ScPdSi (P-62m)

ScPdSi was modelled from ZrPdSi (P-62m) by replacing Zr by Sc.

r2SCAN: meta-GGA DFT, gave the structure
PBEsol: plane-wave DFT, relaxed for itself

Computing times, on virtual CPUs of a shared AMD EPYC server
Method | k-points | One run
r2SCAN | 5×5×8 | 44 s on 1 CPU
PBEsol | 5×5×8 | 24 s on 1 CPU
r2SCAN+rVV10 | 5×5×8 | 24 s on 1 CPU
HSE06 | 5×5×8 | 82 s on 4 CPUs
PBEsol+DMFT (w2dynamics) | 10×8×8 | not given
One run is the wall time to compute the 9-atom cell from scratch, at fixed geometry with those k-points, plus any analysis of its bands, orbitals and charges, which differs between methods. DMFT's k-points and times are for primitive cells, which can have fewer atoms, and one run covers its bands and all the iterations of its loop.

The resistivity is only the part that phonons cause in a perfect, ordered crystal, by the Boltzmann equation with harmonic phonons and no thermal expansion. In tests, half of 74 compounds measured 1.1 to 2 times r2SCAN's value, or 1.2 to 2.1 times PBEsol's, in part from their defects. A quarter measured more, carbides often several times as much, and a few about a third less than was computed. The mean over directions is the inverse of the mean conductivity, and is near a polycrystal's value.

The crystal is hexagonal (P-62m). Its primitive cell in POSCAR format:
ScPdSi
1.0
6.5716 0 0
-3.2858 5.6912 0
0 0 3.9343
Si Sc Pd
3 3 3
Direct
0 0 0
0.3333 0.6667 0.5
0.6667 0.3333 0.5
0.4266 0 0
0.5734 0.5734 0
0 0.4266 0
0.7516 0 0.5
0.2484 0.2484 0.5
0 0.7516 0.5

At 0 K, r2SCAN finds no imaginary vibration in a supercell of 108 atoms.

Formation energy (eV/atom): r2SCAN gives −1.018, PBEsol gives −1.044
Volume per atom (Å³): r2SCAN gives 16.35, PBEsol gives 15.99
Resistivity from phonons at 300 K (mean over directions), in μΩ cm: r2SCAN gives 36, PBEsol gives 35
Bulk modulus (GPa): PBEsol gives 145

It has no band gap in r2SCAN, and the states at the Fermi level are mainly Sc d and Pd d. It has none in HSE06 either. Dynamical mean-field theory (PBEsol+DMFT in w2dynamics; U = 5.1 eV and J = 0.7 eV on Pd d) describes the paramagnet at 600 K. Such results depend on U and J. The paramagnet is a Fermi liquid. It has a mass enhancement of 1.0 and no large unscreened d moment.

A sample of this composition has been made, with a cell that fits Pnma (Shinoda et al., 2023).